Relaxed structures: NiO

In NiO, one Ni atom in 14 was replaced by Fe or Cd. All runs used one cell of 28 atoms, in which the atoms and the lattice relaxed.

Fe substituting for Ni in NiO (R-3m), 1 in 14, spin-polarized, relaxed in PBEsol (VASP):
{"group": "R-3", "cell": {"a": 7.735, "c": 14.279}, "sites": [["Fe", "3a", 0, 0, 0], ["Ni", "3b", 0, 0, 0.5], ["Ni", "18f", 0.0472, 0.2379, 0.6667], ["Ni", "18f", 0.0486, 0.2388, 0.1671], ["O", "6c", 0, 0, 0.2502], ["O", "18f", 0.047, 0.2375, 0.4166], ["O", "18f", 0.0479, 0.239, 0.9159]]}

Cd substituting for Ni in NiO (R-3m), 1 in 14, spin-polarized, relaxed in PBEsol (VASP):
{"group": "R-3", "cell": {"a": 7.809, "c": 14.379}, "sites": [["Cd", "3a", 0, 0, 0], ["Ni", "3b", 0, 0, 0.5], ["Ni", "18f", 0.0431, 0.2335, 0.6674], ["Ni", "18f", 0.0549, 0.2397, 0.1658], ["O", "6c", 0, 0, 0.249], ["O", "18f", 0.0429, 0.234, 0.4153], ["O", "18f", 0.05, 0.2576, 0.9113]]}
